SrZn2TeO6 (R-3)

SrZn2TeO6 was built from SrCa2TeO6 (R-3) by replacing Ca by Zn.

How was it computed?
We optimised the atoms and lattice with plane-wave r2SCAN in our DFT code, keeping the symmetry. We then ran G0W0@HSE06 (VASP) on the result. For comparison we relaxed it with PBEsol (our DFT code).

Computing times, on virtual CPUs of a shared AMD EPYC server
Method | k-points | One run
r2SCAN (our DFT code) | 6×6×6 | 50 s on 1 CPU
PBEsol (our DFT code) | 6×6×6 | 26 s on 1 CPU
DD-r2SCANH (our DFT code) | 3×3×3 | 52 s on 1 CPU
HSE06 (our DFT code) | 3×3×3 | 42 s on 1 CPU
G0W0@HSE06 (VASP) | 3×3×3 | not given
G0W0+BSE (VASP) | 5×5×5 | not given
One run is the wall time to compute the 10-atom cell from scratch, at fixed geometry with those k-points, plus any analysis of its bands, orbitals and charges, which differs between methods. One run of DD-r2SCANH (our DFT code) leaves out the run for its permittivity. Semilocal runs correct the energies, forces and stresses of HSE06 (our DFT code) for a coarse k-mesh, and a single run's time leaves them out. The time of a method with +BSE in its name includes its semilocal bands and screening, but not the run whose gap it borrows.

An atom moved by 1.5 Å as the cell relaxed, so its bonds may not be those that it was built with. The cell's proportions changed by 36% as it relaxed. The G0W0@HSE06 gap is rough, as its basis and k-mesh aren't fully converged. Spin-orbit coupling is left out of the properties listed below, though the crystal holds Te.

What does the calculation predict?
Band gap (eV): r2SCAN gives 3.04, G0W0@HSE06 gives 5.29, PBEsol gives 2.35
Formation energy (eV/atom): r2SCAN gives −1.834, PBEsol gives −1.710
Volume per atom (Å³): r2SCAN gives 13.77, PBEsol gives 13.70
Mean static permittivity: r2SCAN gives 10.9, PBEsol gives 11.7
Bulk modulus (GPa): PBEsol gives 102
Harmonic-mean electron mass (m_e): r2SCAN gives 0.393, PBEsol gives 0.384

In r2SCAN the gap is indirect; the valence edge is mainly O p. Excitons were added by the Bethe-Salpeter equation (G0W0+BSE, in VASP), on r2SCAN bands moved rigidly to the gap of G0W0@HSE06. In tests, such excitons' binding energies lay 10 to 90% above those of published calculations. The ions are held still. In a polar crystal their screening weakens the real binding, at times severalfold if it is well under 1 eV. The equation's k-mesh and limited bands can put its refractive index 5% off, or 10% near the absorption edge. Too narrow a borrowed gap puts the excitons too low by as much, and an index too high. In G0W0+BSE, the lowest direct exciton's binding energy is 0.79 eV and the mean refractive index at 589 nm is 1.81. The binding energy counts from the smallest direct gap, and that exciton is dark or weak.

What is known of its stability?
At 0 K, r2SCAN finds no imaginary vibration at the zone centre.

Where are the atoms?
data_SrZn2TeO6
_symmetry_space_group_name_H-M 'R-3'
_symmetry_Int_Tables_number 148
_cell_length_a 5.272
_cell_length_b 5.272
_cell_length_c 17.164
_cell_angle_alpha 90
_cell_angle_beta 90
_cell_angle_gamma 120
loop_
_atom_site_label
_atom_site_fract_x
_atom_site_fract_y
_atom_site_fract_z
O1 0.0337 0.3537 0.1044
Zn1 0 0 0.1894
Sr1 0 0 0
Te1 0 0 0.5